Relaxed structures: Rh5Co7

The amount of Ag in Rh5Co7 was varied, by putting it in place of one Rh atom (site 4 of 5) in cells of 36 and 12 atoms. In each cell the atoms and the lattice relaxed.

Ag substituting for Rh (site 4 of 5) in Rh5Co7 (P3m1), 6.67% Ag, spin-polarized, relaxed in PBEsol:
{"group": "P31m", "cell": {"a": 4.505, "c": 24.704}, "sites": [["Ag", "1a", 0, 0, 0.7113], ["Co", "1a", 0, 0, 0.0436], ["Co", "1a", 0, 0, 0.2122], ["Co", "1a", 0, 0, 0.3671], ["Co", "1a", 0, 0, 0.8739], ["Co", "2b", "1/3", "2/3", 0.0435], ["Co", "2b", "1/3", "2/3", 0.2122], ["Co", "2b", "1/3", "2/3", 0.3671], ["Co", "2b", "1/3", "2/3", 0.8744], ["Co", "3c", 0, 0.3333, 0.2897], ["Co", "3c", 0, 0.3397, 0.7982], ["Co", "3c", 0, 0.3419, 0.6245], ["Rh", "1a", 0, 0, 0.5426], ["Rh", "2b", "1/3", "2/3", 0.5414], ["Rh", "2b", "1/3", "2/3", 0.7109], ["Rh", "3c", 0, 0.333, 0.4508], ["Rh", "3c", 0, 0.3331, 0.9593], ["Rh", "3c", 0, 0.3333, 0.1276]]}

Ag substituting for Rh (site 4 of 5) in Rh5Co7 (P3m1), 20% Ag, spin-polarized, relaxed in PBEsol:
12
Lattice="2.6061 0 0 -1.3031 2.257 0 0 0 24.9097" pbc="T T T"
Co 1.303 0.752 1.127
Rh 0 0 3.198
Co 1.303 0.752 5.283
Co 0 0 7.194
Co 1.303 0.752 9.103
Rh 0 0 11.166
Rh 1.303 0.752 13.41
Co 0 0 15.429
Ag 1.303 0.752 17.714
Co 0 0 20.009
Co 1.303 0.752 21.864
Rh 0 0 23.963
